Relaxed structures: Ti3Pd4

Films of Ti3Pd4 were cut with (001) or (101) faces. Each has the bulk's composition, and bare surfaces. Indices refer to the conventional cell of the ordered crystal (I4/mmm). On the cubic axes of the simpler crystal in which Ti and Pd aren't told apart, (001) is of the type {100} and (101) is of the type {710}. The in-plane lattice was held at the bulk's, and all atoms relaxed.

The (001) surface of Ti3Pd4 (I4/mmm), 10.2 Å film, relaxed in r2SCAN:
7
Lattice="3.2418 0 0 0 3.2418 0 0 0 21.4455" pbc="T T F"
Ti 0 0 6.638
Pd 1.621 1.621 7.689
Pd 0 0 9.334
Ti 1.621 1.621 10.723
Pd 0 0 12.112
Pd 1.621 1.621 13.757
Ti 0 0 14.808

The (001) surface of Ti3Pd4 (I4/mmm), 10.2 Å film, relaxed in PBEsol:
7
Lattice="3.2252 0 0 0 3.2252 0 0 0 21.4455" pbc="T T F"
Ti 0 0 6.658
Pd 1.613 1.613 7.727
Pd 0 0 9.346
Ti 1.613 1.613 10.723
Pd 0 0 12.099
Pd 1.613 1.613 13.719
Ti 0 0 14.787

The (101) surface of Ti3Pd4 (I4/mmm), 9.6 Å film, relaxed in r2SCAN:
21
Lattice="3.2418 0 0 -1.6209 10.4608 0 0 0 22.132" pbc="T T F"
Pd 1.621 0.954 6.613
Ti 1.621 4.136 7.164
Pd 1.621 6.73 7.337
Ti 1.621 9.927 7.879
Pd 0 2.546 8.198
Ti 0 5.509 8.972
Pd 0 8.276 9.063
Pd 1.621 0.523 9.561
Ti 1.621 3.472 10.126
Pd 1.621 6.566 10.731
Ti 1.621 9.441 11.066
Pd 0 1.854 11.401
Ti 0 4.948 12.006
Pd 0 7.898 12.571
Pd 1.621 0.144 13.069
Ti 1.621 2.911 13.16
Pd 1.621 5.875 13.934
Ti 1.621 8.954 14.253
Pd 0 1.69 14.795
Ti 0 4.284 14.968
Pd 0 7.466 15.519

The (101) surface of Ti3Pd4 (I4/mmm), 9.6 Å film, relaxed in PBEsol:
21
Lattice="3.2252 0 0 -1.6126 10.328 0 0 0 22.132" pbc="T T F"
Pd 1.613 0.983 6.656
Ti 1.613 4.095 7.16
Pd 1.613 6.693 7.386
Ti 1.613 9.788 7.881
Pd 0 2.534 8.234
Ti 0 5.435 8.969
Pd 0 8.175 9.107
Pd 1.613 0.531 9.554
Ti 1.613 3.432 10.128
Pd 1.613 6.475 10.736
Ti 1.613 9.321 11.066
Pd 0 1.838 11.396
Ti 0 4.882 12.004
Pd 0 7.782 12.578
Pd 1.613 0.139 13.025
Ti 1.613 2.878 13.163
Pd 1.613 5.78 13.898
Ti 1.613 8.853 14.251
Pd 0 1.62 14.746
Ti 0 4.218 14.972
Pd 0 7.331 15.476
